Relaxed structures: Ti

In pure Ti, every Ti atom was replaced by Nb, In or Ta. Each began in the structure of Ti, and the atoms and the lattice relaxed within its symmetry.

In (P63/mmc), relaxed in PBE (VASP):
{"group": "P6_3/mmc", "cell": {"a": 3.367, "c": 5.653}, "sites": [["In", "2c", "1/3", "2/3", 0.25]]}

In (P63/mmc), relaxed in RPBE (our DFT code):
{"group": "P6_3/mmc", "cell": {"a": 3.421, "c": 5.732}, "sites": [["In", "2c", "1/3", "2/3", 0.25]]}

In (P63/mmc), relaxed in LDA (SIESTA):
{"group": "P6_3/mmc", "cell": {"a": 3.248, "c": 5.48}, "sites": [["In", "2c", "1/3", "2/3", 0.25]]}

Ta (P63/mmc), unstable to distortion according to a learned potential, relaxed in PBE (VASP):
{"group": "P6_3/mmc", "cell": {"a": 2.901, "c": 5.141}, "sites": [["Ta", "2c", "1/3", "2/3", 0.25]]}

Ta (P63/mmc), unstable to distortion according to a learned potential, relaxed in RPBE (our DFT code):
{"group": "P6_3/mmc", "cell": {"a": 2.918, "c": 5.167}, "sites": [["Ta", "2c", "1/3", "2/3", 0.25]]}
